Crystal record: TiVMoCo (F-43m)

The starting structure is a calculated one from the Alexandria database (agm001294561).

r2SCAN: meta-GGA DFT (our DFT code), gave the structure
PBEsol: plane-wave DFT (our DFT code), relaxed for itself

Computing times, on virtual CPUs of a shared AMD EPYC server
Method | k-points | One run
r2SCAN (our DFT code) | 10×10×10 | 24 s on 1 CPU
PBEsol (our DFT code) | 10×10×10 | 15 s on 1 CPU
SCAN (GPAW) | 10×10×10 | not given
HSE06 (our DFT code) | 8×8×8 | 53 s on 2 CPUs
M06-SX (VASP) | 8×8×8 | not given
RPA@r2SCAN (VASP) | n/a | not given
One run is the wall time to compute the 4-atom cell from scratch, at fixed geometry with those k-points, plus any analysis of its bands, orbitals and charges, which differs between methods. M06-SX (VASP) takes its exact exchange from every second k-point along each axis. The RPA's time for a cell covers about twenty starts of its program, on the primitive cell and several k-meshes, which count as one run.

The properties listed below are for a state with no moment on Co. The plasma energy is the unscreened one, from the bands' slopes on the Fermi surface, which was sampled on a fine grid of its own, and not on the k-mesh. It is not the plasmon's energy, which is shifted by transitions between bands. Among metals that have been measured, Drude fits to optical data mostly come within 10% of such values for simple and noble metals. They are up to about 40% lower for transition metals and their compounds, and lower still for strongly correlated ones. The resistivity is only the part that phonons cause in a perfect, ordered crystal, by the Boltzmann equation with harmonic phonons and no thermal expansion. In tests, half of 74 compounds measured 1.1 to 2 times r2SCAN's value, or 1.2 to 2.1 times PBEsol's, in part from their defects. A quarter measured more, carbides often several times as much, and a few about a third less than was computed.

The crystal is cubic, F-43m (No. 216), with a = 5.997 Å. Its sites are Ti 4a (0, 0, 0); V 4b (0, 0, 1/2); Co 4d (1/4, 1/4, 3/4); Mo 4c (1/4, 1/4, 1/4).

Property | Method and value
Formation energy (eV/atom) | r2SCAN gives −0.167, PBEsol gives −0.222
Volume per atom (Å³) | r2SCAN gives 13.48, PBEsol gives 13.21
Resistivity from phonons at 300 K (mean over directions), in μΩ cm | r2SCAN gives 21.8, PBEsol gives 20.8
Drude plasma energy (mean over directions), in eV | r2SCAN gives 2.97, PBEsol gives 3.23

It has no band gap in r2SCAN, and the states at the Fermi level are mainly V d and Co d. It has none in HSE06 or M06-SX either.

At 0 K, r2SCAN finds no imaginary vibration in a supercell of 256 atoms. The RPA's numerical error is about 5 meV per atom in a crystal with a clear gap and 15 in one without, or at times three times that, so it doesn't resolve smaller differences. Its formation energies count from magnetic elements whose own energies can be 0.1 to 0.2 eV per atom off. In RPA@r2SCAN (VASP), at the r2SCAN geometry, this crystal's formation energy from the elements is −0.175 eV/atom.